Relaxed structures: Ag2GeS3

One point defect at a time was put into Ag2GeS3: S vacancy (next to 1 Ge); Ge vacancy. The perfect cell has 36 atoms. Its lattice was held, and the atoms relaxed.

Ag2GeS3 (Cm), relaxed in PBEsol (VASP):
{"group": "Cm", "cell": {"a": 6.896, "b": 11.669, "c": 6.428, "beta": 90.0}, "sites": [["Ag", "4b", 0.1557, 0.1552, 0.5085], ["Ag", "4b", 0.3441, 0.3445, 0.0086], ["Ge", "2a", 0.1635, 0.5, 0.5409], ["Ge", "2a", 0.3366, 0, 0.041], ["S", "2a", 0.145, 0.5, 0.1754], ["S", "2a", 0.3553, 0, 0.6755], ["S", "4b", 0.1878, 0.159, 0.1247], ["S", "4b", 0.3121, 0.341, 0.6248]]}

A neutral S vacancy (next to 1 Ge) in Ag2GeS3 (Cm), 36-atom cell, relaxed in PBEsol (VASP):
35
Lattice="-5.8343 -3.4478 6.4279 5.8343 -3.4478 6.4279 0 6.8956 6.4279" pbc="T T T"
Ag -2.015 -0.918 3.153
Ag 1.156 -0.942 3.191
Ge -0.013 2.333 3.477
S 1.791 1.25 4.13
S -0.006 4.475 4.328
Ag 4.214 -2.488 5.885
Ag -1.921 1.023 6.413
Ag -3.94 -2.383 6.511
Ge 0.003 -2.429 6.744
Ag 1.879 1.054 6.683
Ge 0.043 4.554 6.666
S 1.996 -1.47 6.951
S -1.783 -1.282 7.323
S -0.084 2.431 7.539
Ag 2.251 -0.465 9.188
Ag -1.743 -1.344 9.808
Ag -3.873 2.257 9.754
Ge 0.001 2.333 9.896
Ag 4.106 3.077 9.855
Ge -0.221 -5.014 10.226
S 3.885 -2.031 10.396
S -1.736 1.102 10.446
S 2.003 1.593 10.477
S -0.303 4.395 10.811
S 0.008 -2.716 10.872
Ag -1.714 1.044 12.917
Ag 1.781 1.095 12.945
Ge -0.016 -2.348 13.131
S 4.026 2.224 13.551
S 1.83 -1.286 13.679
S -3.94 2.104 13.741
S -1.816 -1.281 13.878
S -0.017 -4.492 13.975
S -0.023 2.402 14.144
S 1.88 1.195 16.896

A neutral Ge vacancy in Ag2GeS3 (Cm), 36-atom cell, relaxed in PBEsol (VASP):
35
Lattice="-5.8343 -3.4478 6.4279 5.8343 -3.4478 6.4279 0 6.8956 6.4279" pbc="T T T"
Ag -1.596 -1.264 3.256
Ag 1.596 -1.264 3.256
Ge 0 2.317 3.485
S 0 4.443 4.325
Ag -4.358 -2.551 6.388
Ag 4.358 -2.551 6.388
Ag -1.912 1.111 6.426
Ag 1.912 1.111 6.426
Ge 0 4.589 6.696
S -1.002 -0.963 7.406
S 1.002 -0.963 7.406
S 0 2.481 7.496
Ag -1.917 -1.081 9.67
Ag 1.917 -1.081 9.67
Ag -3.948 2.376 9.722
Ag 3.948 2.376 9.722
Ge 0 -4.669 9.784
Ge 0 2.41 9.872
S -3.984 -2.246 10.367
S 3.984 -2.246 10.367
S -1.822 1.255 10.448
S 1.822 1.255 10.448
S -1.904 -5.596 10.469
S 1.904 -5.596 10.469
S 0 -2.521 10.768
S 0 4.303 10.971
Ag -1.534 1.154 12.94
Ag 1.534 1.154 12.94
Ge 0 -2.302 13.051
S -1.838 -1.259 13.661
S 1.838 -1.259 13.661
S -3.913 2.099 13.654
S 3.913 2.099 13.654
S 0 -4.411 14.001
S 0 2.714 14.071
